Crystal record: LaAlTa2S8 (C2)

This crystal was derived from LaAlTa2O8 (C2; itself made from LaNbO4 by substitution) by replacing O by S.

Method
The geometry is from r2SCAN (VASP, 520 eV cutoff) under symmetry constraints. Single-point runs followed with the hybrid HSE06@PBE (GPAW). Values from PBE (VASP) follow a separate relaxation.

Computing times, on virtual CPUs of a shared server
Method | k-points | One run
r2SCAN (VASP) | 4×4×5 | not given
r2SCAN (GPAW) | 4×4×5 | 50 min on 8 CPUs
PBE (VASP) | 4×4×5 | not given
mBJ (VASP) | 4×4×5 | not given
HSE06@PBE (GPAW) | 2×2×3 | 3.4 min on 4 CPUs
One run is the wall time to compute the 12-atom cell from scratch, at fixed geometry with those k-points, plus any analysis of its bands, orbitals and charges, which differs between methods.

The HSE06@PBE k-mesh misses a band edge, which was reached by a step of 0.12 eV along the r2SCAN bands. The formation energy's elemental references include the S8 molecule.

Properties
Property | Method and value
Band gap (eV) | r2SCAN gives 1.02, HSE06@PBE gives 1.61, PBE gives 0.85
Formation energy (eV/atom) | r2SCAN gives −1.272, PBE gives −1.061
Volume per atom (Å³) | r2SCAN gives 23.01, PBE gives 23.35
Harmonic-mean hole mass (m_e) | PBE gives 0.52

In r2SCAN the gap is indirect; the valence edge is mainly S p; the conduction edge is mainly Ta d. The machine-learned potential SevenNet-0 has no result, as it relaxes the crystal to another structure.

Structure
The crystal is monoclinic (C2). Its primitive cell in extended XYZ format, in Å:
12
Lattice="7.0147 2.1904 3.2295 -7.0147 2.1904 3.2295 0 -6.0036 0.1354" pbc="T T T"
S 0.757 0.198 5.059
S 0.757 -1.82 1.535
S -0.476 -4.831 1.637
S -0.476 3.208 4.958
S -4.021 0.996 2.274
S -4.021 -2.619 4.32
S 4.375 0.386 4.489
S 4.375 -2.009 2.106
Al -3.152 -0.811 3.297
La 1.809 2.19 3.229
Ta -5.978 2.19 3.229
Ta 6.052 -0.811 3.297